Relaxed structures: Y2TaNbO8

The amount of P in Y2TaNbO8 was varied, by putting it in place of one O atom (site 2 of 4) in cells of 24 and 12 atoms. In each cell the atoms and the lattice relaxed.

P substituting for O (site 2 of 4) in Y2TaNbO8 (C2), 6.25% P, spin-polarized, relaxed in r2SCAN (VASP):
24
Lattice="0.4614 -5.5869 3.8358 -0.0879 5.6479 3.9494 -7.2523 0.3457 -0.0676" pbc="T T T"
O -3.55 -0.088 1.723
Nb -5.376 1.414 1.85
Y -1.955 1.72 1.958
O -6.857 2.63 2.072
O -2.979 -2.905 2.202
P -0.474 -0.576 2.18
O -5.295 -2.175 3.437
O -2.021 3.541 3.519
O -1.496 -4.946 3.601
O -5.303 0.57 3.631
Y -3.201 -1.203 3.788
Y -6.968 4.268 3.765
Ta -3.449 4.686 3.913
O -5.174 -4.964 4.004
Ta -6.643 -1.052 4.094
O -2.261 0.835 4.088
O -4.909 3.481 4.197
O -1.13 -2.157 4.336
O -3.544 -2.981 5.404
O -0.107 2.178 5.396
O -6.602 -0.109 5.74
Nb -1.786 1.461 5.8
Y -5.227 1.753 5.796
O -3.493 -0.151 6.049

P substituting for O (site 2 of 4) in Y2TaNbO8 (C2), 6.25% P, spin-polarized, relaxed in PBEsol (VASP):
24
Lattice="0.4412 -5.5454 3.9263 -0.0383 5.5339 3.9322 -7.1021 0.3042 -0.1057" pbc="T T T"
O -3.511 -0.124 1.774
Nb -5.243 1.224 1.819
Y -1.938 1.688 1.967
P -0.432 -0.607 2.147
O -6.734 2.432 2.11
O -2.917 -2.927 2.24
O -5.21 -2.229 3.506
O -1.975 3.479 3.493
O -1.517 -4.887 3.722
O -5.157 0.509 3.683
Y -6.785 4.142 3.65
Y -3.098 -1.243 3.823
Ta -3.405 4.641 3.858
O -4.893 -5.055 3.973
Ta -6.526 -1.049 4.086
O -2.057 0.759 4.092
O -4.774 3.347 4.189
O -1.112 -2.177 4.457
O -3.53 -3.016 5.456
O -0.065 2.239 5.486
O -6.542 -0.112 5.764
Nb -1.667 1.34 5.848
Y -5.066 1.674 5.788
O -3.34 -0.231 5.999

P substituting for O (site 2 of 4) in Y2TaNbO8 (C2), 12.5% P, relaxed in r2SCAN (VASP):
12
Lattice="3.3345 -0.2212 -4.1249 -3.689 0.1737 -4.1907 -3.8344 5.5963 0.0155" pbc="T T T"
Y -2.215 1.635 -6.203
P -4.485 4.592 -6.083
O -2.17 3.239 -4.578
Y 0.016 3.863 -4.456
O 1.177 0.386 -4.328
O -2.167 0.635 -4.013
Ta -3.497 4.262 -3.733
O -5.198 3.389 -3.62
O -0.627 2.484 -2.282
Nb -2.004 1.057 -2.193
O -3.297 2.57 -2.087
O -4 5.402 -2.099

P substituting for O (site 2 of 4) in Y2TaNbO8 (C2), 12.5% P, relaxed in PBEsol (VASP):
12
Lattice="3.3165 -0.2226 -4.1158 -3.6469 0.1704 -4.1634 -3.8028 5.5524 0.0286" pbc="T T T"
Y -2.176 1.612 -6.172
P -4.44 4.531 -6.046
O -2.131 3.203 -4.572
Y 0.028 3.835 -4.433
O 1.161 0.388 -4.305
O -2.141 0.63 -3.996
Ta -3.44 4.212 -3.677
O -5.149 3.354 -3.594
O -0.615 2.484 -2.267
Nb -1.982 1.035 -2.173
O -3.256 2.57 -2.091
O -3.974 5.369 -2.062
